Relaxed structures: NiCuAl2

Biaxial strain was applied to NiCuAl2 in the (110) plane. Positive strain is tensile. The atoms and the rest of the lattice relaxed, so that the only stress is the imposed one.

NiCuAl2 (P4/mmm), -1.5% biaxial strain in the (110) plane, relaxed in PBE (VASP):
{"group": "Cmmm", "cell": {"a": 4.058, "b": 4.163, "c": 5.886}, "sites": [["Al", "4l", 0, 0.5, 0.2386], ["Cu", "2d", 0, 0, 0.5], ["Ni", "2a", 0, 0, 0]]}

NiCuAl2 (P4/mmm), -3% biaxial strain in the (110) plane, relaxed in PBE (VASP):
{"group": "Cmmm", "cell": {"a": 3.996, "b": 4.206, "c": 5.796}, "sites": [["Al", "4l", 0, 0.5, 0.2393], ["Cu", "2d", 0, 0, 0.5], ["Ni", "2a", 0, 0, 0]]}

NiCuAl2 (P4/mmm), -4.5% biaxial strain in the (110) plane, relaxed in PBE (VASP):
{"group": "Cmmm", "cell": {"a": 3.935, "b": 4.253, "c": 5.707}, "sites": [["Al", "4l", 0, 0.5, 0.2401], ["Cu", "2d", 0, 0, 0.5], ["Ni", "2a", 0, 0, 0]]}

NiCuAl2 (P4/mmm), -4.5% biaxial strain in the (110) plane, other dimensions held, relaxed in PBE (VASP):
{"group": "Cmmm", "cell": {"a": 3.935, "b": 4.12, "c": 5.707}, "sites": [["Al", "4l", 0, 0.5, 0.2403], ["Cu", "2d", 0, 0, 0.5], ["Ni", "2a", 0, 0, 0]]}
